Relaxed structures: LaLuO3

In LaLuO3, every La atom was replaced by Al or Sc. Each began in the structure of LaLuO3, and the atoms and the lattice relaxed within its symmetry.

LaLuO3 (C2/m), unstable to distortion according to a learned potential, relaxed in PBE (VASP):
{"group": "C2/m", "cell": {"a": 13.512, "b": 3.709, "c": 6.602, "beta": 118.18}, "sites": [["La", "4i", 0.1322, 0.5, 0.2851], ["Lu", "4i", 0.1246, 0, 0.7969], ["O", "4i", 0.0658, 0.5, 0.8825], ["O", "4i", 0.0881, 0, 0.4408], ["O", "4i", 0.2416, 0, 0.1934]]}

AlLuO3 (C2/m), relaxed in PBE (VASP):
{"group": "C2/m", "cell": {"a": 15.636, "b": 3.225, "c": 5.522, "beta": 108.57}, "sites": [["Al", "4i", 0.0559, 0.5, 0.234], ["Lu", "4i", 0.1639, 0, 0.8195], ["O", "4i", 0.0682, 0.5, 0.917], ["O", "4i", 0.0816, 0, 0.3875], ["O", "4i", 0.2435, 0.5, 0.793]]}

ScLuO3 (C2/m), relaxed in PBE (VASP):
{"group": "C2/m", "cell": {"a": 12.842, "b": 3.296, "c": 6.422, "beta": 114.07}, "sites": [["Lu", "4i", 0.1337, 0, 0.782], ["O", "4i", 0.0613, 0.5, 0.8903], ["O", "4i", 0.094, 0, 0.42], ["O", "4i", 0.2345, 0, 0.1872], ["Sc", "4i", 0.1161, 0.5, 0.2457]]}
